Relaxed structures: MnTiF6

A uniaxial stress strained MnTiF6 along [111]. Positive strain is tensile. The atoms and the rest of the lattice relaxed, so that the only stress is the imposed one.

MnTiF6 (Fm-3m), spin-polarized, relaxed in MS-B86bl (VASP):
{"group": "Fm-3m", "cell": {"a": 8.042}, "sites": [["F", "24e", 0, 0, 0.2644], ["Mn", "4a", 0, 0, 0], ["Ti", "4b", 0, 0, 0.5]]}

MnTiF6 (Fm-3m), spin-polarized, relaxed in PBEsol+U (SIESTA):
{"group": "Fm-3m", "cell": {"a": 7.913}, "sites": [["F", "24e", 0, 0, 0.2622], ["Mn", "4a", 0, 0, 0], ["Ti", "4b", 0, 0, 0.5]]}

MnTiF6 (Fm-3m), -2% uniaxial strain along [111], spin-polarized, relaxed in HSE06 (our DFT code):
{"group": "R-3m", "cell": {"a": 5.67, "c": 13.5}, "sites": [["F", "18h", 0.0224, 0.5112, 0.2458], ["Mn", "3a", 0, 0, 0], ["Ti", "3b", 0, 0, 0.5]]}

MnTiF6 (Fm-3m), -2% uniaxial strain along [111], spin-polarized, relaxed in PBEsol (our DFT code):
{"group": "R-3m", "cell": {"a": 5.634, "c": 13.413}, "sites": [["F", "18h", 0.0189, 0.5094, 0.2467], ["Mn", "3a", 0, 0, 0], ["Ti", "3b", 0, 0, 0.5]]}

MnTiF6 (Fm-3m), -2% uniaxial strain along [111], spin-polarized, relaxed in r2SCAN (our DFT code):
{"group": "R-3m", "cell": {"a": 5.649, "c": 13.447}, "sites": [["F", "18h", 0.0198, 0.5099, 0.2465], ["Mn", "3a", 0, 0, 0], ["Ti", "3b", 0, 0, 0.5]]}

MnTiF6 (Fm-3m), -2% uniaxial strain along [111], spin-polarized, relaxed in MS-B86bl (VASP):
{"group": "R-3m", "cell": {"a": 5.732, "c": 13.648}, "sites": [["F", "18h", 0.0207, 0.5103, 0.2462], ["Mn", "3a", 0, 0, 0], ["Ti", "3b", 0, 0, 0.5]]}

MnTiF6 (Fm-3m), -2% uniaxial strain along [111], spin-polarized, relaxed in PBEsol+U (SIESTA):
{"group": "R-3m", "cell": {"a": 5.648, "c": 13.431}, "sites": [["F", "18h", 0.0184, 0.5092, 0.247], ["Mn", "3a", 0, 0, 0], ["Ti", "3b", 0, 0, 0.5]]}

MnTiF6 (Fm-3m), -1% uniaxial strain along [111], spin-polarized, relaxed in HSE06 (our DFT code):
{"group": "R-3m", "cell": {"a": 5.647, "c": 13.638}, "sites": [["F", "18h", 0.0215, 0.5108, 0.2453], ["Mn", "3a", 0, 0, 0], ["Ti", "3b", 0, 0, 0.5]]}

MnTiF6 (Fm-3m), -1% uniaxial strain along [111], spin-polarized, relaxed in PBEsol (our DFT code):
{"group": "R-3m", "cell": {"a": 5.611, "c": 13.549}, "sites": [["F", "18h", 0.018, 0.509, 0.2462], ["Mn", "3a", 0, 0, 0], ["Ti", "3b", 0, 0, 0.5]]}

MnTiF6 (Fm-3m), -1% uniaxial strain along [111], spin-polarized, relaxed in r2SCAN (our DFT code):
{"group": "R-3m", "cell": {"a": 5.625, "c": 13.585}, "sites": [["F", "18h", 0.019, 0.5095, 0.246], ["Mn", "3a", 0, 0, 0], ["Ti", "3b", 0, 0, 0.5]]}

MnTiF6 (Fm-3m), -1% uniaxial strain along [111], spin-polarized, relaxed in MS-B86bl (VASP):
{"group": "R-3m", "cell": {"a": 5.709, "c": 13.787}, "sites": [["F", "18h", 0.0199, 0.51, 0.2457], ["Mn", "3a", 0, 0, 0], ["Ti", "3b", 0, 0, 0.5]]}

MnTiF6 (Fm-3m), -1% uniaxial strain along [111], spin-polarized, relaxed in PBEsol+U (SIESTA):
{"group": "R-3m", "cell": {"a": 5.622, "c": 13.568}, "sites": [["F", "18h", 0.0174, 0.5087, 0.2465], ["Mn", "3a", 0, 0, 0], ["Ti", "3b", 0, 0, 0.5]]}

MnTiF6 (Fm-3m), +1% uniaxial strain along [111], spin-polarized, relaxed in HSE06 (our DFT code):
{"group": "R-3m", "cell": {"a": 5.601, "c": 13.913}, "sites": [["F", "18h", 0.0199, 0.51, 0.2443], ["Mn", "3a", 0, 0, 0], ["Ti", "3b", 0, 0, 0.5]]}

MnTiF6 (Fm-3m), +1% uniaxial strain along [111], spin-polarized, relaxed in PBEsol (our DFT code):
{"group": "R-3m", "cell": {"a": 5.564, "c": 13.823}, "sites": [["F", "18h", 0.0164, 0.5082, 0.2452], ["Mn", "3a", 0, 0, 0], ["Ti", "3b", 0, 0, 0.5]]}

MnTiF6 (Fm-3m), +1% uniaxial strain along [111], spin-polarized, relaxed in r2SCAN (our DFT code):
{"group": "R-3m", "cell": {"a": 5.579, "c": 13.859}, "sites": [["F", "18h", 0.0173, 0.5087, 0.245], ["Mn", "3a", 0, 0, 0], ["Ti", "3b", 0, 0, 0.5]]}

MnTiF6 (Fm-3m), +1% uniaxial strain along [111], spin-polarized, relaxed in MS-B86bl (VASP):
{"group": "R-3m", "cell": {"a": 5.661, "c": 14.065}, "sites": [["F", "18h", 0.0184, 0.5092, 0.2448], ["Mn", "3a", 0, 0, 0], ["Ti", "3b", 0, 0, 0.5]]}

MnTiF6 (Fm-3m), +1% uniaxial strain along [111], spin-polarized, relaxed in PBEsol+U (SIESTA):
{"group": "R-3m", "cell": {"a": 5.572, "c": 13.842}, "sites": [["F", "18h", 0.0154, 0.5077, 0.2454], ["Mn", "3a", 0, 0, 0], ["Ti", "3b", 0, 0, 0.5]]}

MnTiF6 (Fm-3m), +2% uniaxial strain along [111], spin-polarized, relaxed in HSE06 (our DFT code):
{"group": "R-3m", "cell": {"a": 5.578, "c": 14.051}, "sites": [["F", "18h", 0.0191, 0.5096, 0.2439], ["Mn", "3a", 0, 0, 0], ["Ti", "3b", 0, 0, 0.5]]}

MnTiF6 (Fm-3m), +2% uniaxial strain along [111], spin-polarized, relaxed in PBEsol (our DFT code):
{"group": "R-3m", "cell": {"a": 5.541, "c": 13.96}, "sites": [["F", "18h", 0.0156, 0.5078, 0.2448], ["Mn", "3a", 0, 0, 0], ["Ti", "3b", 0, 0, 0.5]]}

MnTiF6 (Fm-3m), +2% uniaxial strain along [111], spin-polarized, relaxed in r2SCAN (our DFT code):
{"group": "R-3m", "cell": {"a": 5.555, "c": 13.996}, "sites": [["F", "18h", 0.0165, 0.5082, 0.2445], ["Mn", "3a", 0, 0, 0], ["Ti", "3b", 0, 0, 0.5]]}

MnTiF6 (Fm-3m), +2% uniaxial strain along [111], spin-polarized, relaxed in MS-B86bl (VASP):
{"group": "R-3m", "cell": {"a": 5.638, "c": 14.205}, "sites": [["F", "18h", 0.0176, 0.5088, 0.2443], ["Mn", "3a", 0, 0, 0], ["Ti", "3b", 0, 0, 0.5]]}

MnTiF6 (Fm-3m), +2% uniaxial strain along [111], spin-polarized, relaxed in PBEsol+U (SIESTA):
{"group": "R-3m", "cell": {"a": 5.546, "c": 13.979}, "sites": [["F", "18h", 0.0145, 0.5072, 0.2449], ["Mn", "3a", 0, 0, 0], ["Ti", "3b", 0, 0, 0.5]]}

MnTiF6 (Fm-3m), +2% uniaxial strain along [111], other dimensions held, spin-polarized, relaxed in HSE06 (our DFT code):
{"group": "R-3m", "cell": {"a": 5.624, "c": 14.051}, "sites": [["F", "18h", 0.0206, 0.5103, 0.2439], ["Mn", "3a", 0, 0, 0], ["Ti", "3b", 0, 0, 0.5]]}

MnTiF6 (Fm-3m), +2% uniaxial strain along [111], other dimensions held, spin-polarized, relaxed in PBEsol (our DFT code):
{"group": "R-3m", "cell": {"a": 5.587, "c": 13.96}, "sites": [["F", "18h", 0.0171, 0.5085, 0.2448], ["Mn", "3a", 0, 0, 0], ["Ti", "3b", 0, 0, 0.5]]}

MnTiF6 (Fm-3m), +2% uniaxial strain along [111], other dimensions held, spin-polarized, relaxed in r2SCAN (our DFT code):
{"group": "R-3m", "cell": {"a": 5.602, "c": 13.996}, "sites": [["F", "18h", 0.018, 0.509, 0.2446], ["Mn", "3a", 0, 0, 0], ["Ti", "3b", 0, 0, 0.5]]}

MnTiF6 (Fm-3m), +2% uniaxial strain along [111], other dimensions held, spin-polarized, relaxed in MS-B86bl (VASP):
{"group": "R-3m", "cell": {"a": 5.685, "c": 14.205}, "sites": [["F", "18h", 0.0191, 0.5096, 0.2443], ["Mn", "3a", 0, 0, 0], ["Ti", "3b", 0, 0, 0.5]]}

MnTiF6 (Fm-3m), +2% uniaxial strain along [111], other dimensions held, spin-polarized, relaxed in PBEsol+U (SIESTA):
{"group": "R-3m", "cell": {"a": 5.595, "c": 13.979}, "sites": [["F", "18h", 0.0158, 0.5079, 0.245], ["Mn", "3a", 0, 0, 0], ["Ti", "3b", 0, 0, 0.5]]}
